Monoclinic Na2SnSeTe from first principles

Na2SnSeTe was modelled from K2PbSeTe (P21/m) by replacing Pb by Sn, then replacing K by Na.

Method
The geometry is from r2SCAN (VASP, 450 eV cutoff) under symmetry constraints. Single-point runs followed with the hybrid HSE06 (VASP). Values from PBEsol (GPAW) follow a separate relaxation.

Computing times, on virtual CPUs of a shared Intel Xeon server
Method | k-points | One run
r2SCAN (VASP) | 3×6×3 | not given
PBEsol (GPAW) | 3×6×3 | 2.7 min on 2 CPUs
mTASK (VASP) | 3×6×3 | not given
r2SCAN50 (VASP) | 2×3×2 | not given
HSE06 (VASP) | 2×3×2 | not given
One run is the wall time to compute the 10-atom cell from scratch, at fixed geometry with those k-points, plus any analysis of its bands, orbitals and charges, which differs between methods.

In a related crystal, the onset of strong absorption (10 per μm) still moved on a denser k-mesh. Spin-orbit coupling is left out of the properties listed below, though the crystal holds Te. Optical values are for the mean permittivity over polarisations, from direct transitions, broadened by 0.1 eV or more, and lack excitons, local fields and phonons. They have a k-mesh of their own (4×8×4), which can leave them a few per cent off. For HSE06 they come from the transitions of r2SCAN, all moved by the difference between the direct gaps, which can jump by a few tenths of an eV where that gap changes its k-point or its bands. The onset of absorption is not the band gap. In tests on known crystals, it was typically 23% too low in PBEsol and 8% too low in r2SCAN, but 9% too high with the hybrid HSE06.

Structure
{"space_group": "P21/m (No. 11)", "abc_angstrom": [8.5, 4.32, 9.134], "angles": [90, 104.32, 90], "sites": [["Na", "2e", 0.137, 0.75, 0.43], ["Na", "2e", 0.6986, 0.25, 0.1187], ["Se", "2e", 0.2124, 0.25, 0.6557], ["Te", "2e", 0.3261, 0.25, 0.1578], ["Sn", "2e", 0.5128, 0.25, 0.6347]]}

Properties
Property | r2SCAN | HSE06 | PBEsol
Band gap (eV) | 1.09 | 1.28 | 0.78
Formation energy (eV/atom) | −0.848 | n/a | −0.688
Volume per atom (Å³) | 32.50 | n/a | 31.91
Onset of strong absorption (10 per μm), in eV | 1.55 | 1.75 | 1.38

In r2SCAN the gap is indirect; the valence edge is mainly Te p and Sn s. r2SCAN50 typically makes a semiconductor's gap 2.2 eV too wide. The hybrid r2SCAN50 in the program VASP disagrees on the band gap, giving 3.12 eV. mTASK in the program VASP disagrees on the band gap, giving 1.71 eV.

Stability
At 0 K, the machine-learned potential PET-OMat-S finds no imaginary vibration in a supercell of 80 atoms.